Relaxed structures: KPF6

The amount of O in KPF6 was varied, by putting it in place of one F atom in cells of 32, 16 and 8 atoms. In each cell the atoms and the lattice relaxed.

KPF6 (R-3), relaxed in r2SCAN+rVV10:
{"group": "R-3", "cell": {"a": 7.037, "c": 6.93}, "sites": [["F", "18f", 0.066, 0.855, 0.6356], ["K", "3a", 0, 0, 0], ["P", "3b", 0, 0, 0.5]]}

O substituting for F in KPF6 (R-3), 4.17% O, spin-polarized, relaxed in r2SCAN:
32
Lattice="-3.5836 6.2061 -0.0009 3.5606 6.193 0.0003 3.5744 -2.0725 -9.4011" pbc="T T T"
F 3.32 0.775 -9.194
F 4.813 2.496 -9.154
F 2.574 2.927 -9.14
P 3.57 2.042 -8.225
F 2.329 1.591 -7.288
F 3.823 3.314 -7.254
F 0.98 7.365 -7.306
K 3.532 6.159 -7.057
O 2.516 -1.272 -6.855
F 1.249 4.504 -6.833
F 3.263 8.994 -6.766
P -0.011 4.122 -5.87
F 0.22 5.484 -5.026
F 1.015 3.316 -4.916
F 2.354 9.883 -4.846
K 3.586 2.101 -4.69
F 1.246 0.467 -4.458
F 3.34 4.913 -4.47
F 2.561 7.055 -4.472
P 3.564 6.209 -3.527
F 0.227 1.31 -2.583
F 2.319 5.759 -2.595
F 0.98 11.565 -2.581
K -0.006 4.15 -2.338
F 2.569 2.933 -2.114
F -0.258 6.989 -2.135
F 1.226 8.721 -2.116
P -0.016 8.275 -1.181
F 0.979 7.408 -0.249
F -1.261 7.829 -0.248
F 0.224 9.56 -0.229
K 0.014 0.014 -0.011

O substituting for F in KPF6 (R-3), 4.17% O, spin-polarized, relaxed in PBEsol:
32
Lattice="-3.6416 6.3382 0.0101 3.6438 6.3394 0.0064 3.6471 -2.1247 -9.4723" pbc="T T T"
F 3.516 0.781 -9.255
F 4.844 2.648 -9.226
F 2.566 2.863 -9.18
P 3.659 2.07 -8.277
F 1.107 7.619 -7.36
F 2.47 1.498 -7.323
F 3.802 3.364 -7.297
K 3.656 6.247 -7.099
F 1.238 4.694 -6.887
O 6.175 4.929 -6.913
F 3.465 9.203 -6.794
P 0.001 4.224 -5.916
F 0.116 5.622 -5.089
F 1.096 3.518 -4.946
F 2.49 10.04 -4.867
K 0.034 8.504 -4.709
F 1.198 0.584 -4.484
F 3.543 5.036 -4.488
F 2.559 7.104 -4.494
P 3.642 6.355 -3.542
F 0.096 1.332 -2.6
F 2.441 5.785 -2.606
F 1.082 11.94 -2.579
K -0.009 4.235 -2.343
F 2.55 2.889 -2.123
F -0.123 7.153 -2.146
F 1.19 9.03 -2.12
P -0.006 8.457 -1.18
F 1.078 7.682 -0.25
F -1.203 7.882 -0.241
F 0.111 9.759 -0.216
K 0.006 0.032 -0.003

O substituting for F in KPF6 (R-3), 4.17% O, spin-polarized, relaxed in HSE06 (doubtful):
32
Lattice="-3.6699 6.3752 0.0056 3.6731 6.3771 0.0025 3.675 -2.1304 -9.6207" pbc="T T T"
F 3.549 0.82 -9.381
F 4.867 2.671 -9.344
F 2.606 2.886 -9.314
P 3.683 2.1 -8.411
F 2.5 1.532 -7.473
F 1.09 7.69 -7.499
F 3.82 3.382 -7.439
K 3.66 6.32 -7.216
F 1.222 4.719 -6.974
O 6.229 4.964 -7.002
F 3.505 9.277 -6.885
P 0.009 4.241 -6.006
F 0.125 5.619 -5.177
F 1.095 3.534 -5.05
F 2.529 10.101 -4.982
K 3.697 2.175 -4.795
F 1.19 0.572 -4.534
F 3.568 5.08 -4.541
F 2.599 7.135 -4.545
P 3.673 6.388 -3.603
F 0.102 1.317 -2.665
F 2.48 5.827 -2.672
F 1.075 12.014 -2.654
K -0.005 4.257 -2.389
F -0.122 7.21 -2.154
F 2.59 2.894 -2.138
F 1.183 9.07 -2.14
P -0.004 8.508 -1.204
F 1.071 7.744 -0.278
F -1.192 7.946 -0.27
F 0.115 9.806 -0.256
K 0.013 0.031 -0.007

O substituting for F in KPF6 (R-3), 8.33% O, spin-polarized, relaxed in r2SCAN:
16
Lattice="-0.0119 4.1429 4.7187 3.5621 2.0571 -4.7149 -3.5801 2.0812 -4.7182" pbc="T T T"
P -0.019 4.137 -5.896
F 0.211 5.493 -5.043
F 1.003 3.323 -4.948
F -1.217 3.699 -4.876
K -3.548 2.135 -4.719
F 0.241 1.27 -2.563
F -2.594 5.342 -2.609
F 2.31 5.734 -2.606
K -0.041 4.122 -2.35
O 2.504 2.874 -2.158
F -2.323 2.469 -2.142
F -0.319 6.965 -2.083
F -0.24 2.869 0.21
F 1.238 4.605 0.263
F -1.005 5.014 0.26
P -0.007 4.14 1.182

O substituting for F in KPF6 (R-3), 8.33% O, spin-polarized, relaxed in PBEsol:
16
Lattice="-0.0014 4.2461 4.7645 3.6405 2.1066 -4.7509 -3.6328 2.1038 -4.7465" pbc="T T T"
P -0.004 4.234 -5.947
F 0.108 5.625 -5.11
F 1.094 3.521 -4.986
F -1.156 3.697 -4.906
F 0.131 1.272 -2.572
F -2.534 5.548 -2.622
F 2.459 5.744 -2.595
K -0.001 4.149 -2.352
F -2.41 2.608 -2.166
O 2.514 2.836 -2.186
F -0.182 7.125 -2.079
K 0.037 0.087 0.012
F -0.116 2.932 0.232
F 1.192 4.815 0.27
F -1.09 5.004 0.3
P 0.007 4.224 1.21

O substituting for F in KPF6 (R-3), 8.33% O, spin-polarized, relaxed in HSE06 (doubtful):
16
Lattice="0.0015 4.2576 4.8363 3.6694 2.123 -4.8299 -3.6734 2.1236 -4.8329" pbc="T T T"
P -0.002 4.253 -6.045
F 0.096 5.635 -5.222
F 1.098 3.566 -5.093
F -1.145 3.721 -5.019
F -2.584 5.604 -2.7
F 2.494 5.769 -2.687
F 0.102 1.268 -2.638
K -0.027 4.201 -2.401
F -2.471 2.625 -2.19
O 2.534 2.831 -2.202
F -0.16 7.165 -2.084
K 0.038 0.074 0.005
F -0.093 2.966 0.245
F 1.182 4.847 0.302
F -1.084 5.009 0.311
P 0.004 4.246 1.22

O substituting for F in KPF6 (R-3), 16.7% O, spin-polarized, relaxed in r2SCAN:
8
Lattice="3.5597 2.0705 2.3743 -3.5808 2.1084 2.3712 0.023 -4.1542 2.3509" pbc="T T T"
K 0.025 -4.113 2.354
F -0.269 -1.281 2.604
F 1.264 0.436 2.609
O -1.058 0.841 2.591
P 0.006 0.007 3.55
F 0.223 1.341 4.445
F 1.029 -0.828 4.479
F -1.191 -0.471 4.557

O substituting for F in KPF6 (R-3), 16.7% O, spin-polarized, relaxed in PBEsol:
8
Lattice="3.6057 2.1413 2.3978 -3.6148 2.1483 2.4045 0.0016 -4.2331 2.3516" pbc="T T T"
K 0.024 -4.204 2.375
F -0.208 -1.287 2.626
F 1.229 0.532 2.62
O -1.117 0.787 2.625
P -0.005 0.028 3.574
F 1.082 -0.741 4.499
F 0.134 1.382 4.471
F -1.164 -0.533 4.6

O substituting for F in KPF6 (R-3), 16.7% O, spin-polarized, relaxed in r2SCAN+rVV10:
8
Lattice="3.509 2.0291 2.3354 -3.5344 2.0714 2.335 0.0247 -4.0868 2.323" pbc="T T T"
K 0.025 -4.047 2.323
F -0.299 -1.275 2.547
O -1.031 0.866 2.537
F 1.279 0.399 2.566
P 0.005 0.002 3.498
F 0.998 -0.866 4.43
F 0.256 1.326 4.4
F -1.21 -0.444 4.498

O substituting for F in KPF6 (R-3), 16.7% O, spin-polarized, relaxed in HSE06 (doubtful):
8
Lattice="3.6532 2.152 2.4328 -3.6577 2.1617 2.4301 0.0064 -4.2753 2.3977" pbc="T T T"
K 0.014 -4.234 2.412
F -0.161 -1.296 2.701
F 1.211 0.542 2.684
O -1.125 0.761 2.671
P 0.006 0.012 3.633
F 0.116 1.355 4.519
F 1.096 -0.726 4.558
F -1.145 -0.554 4.633
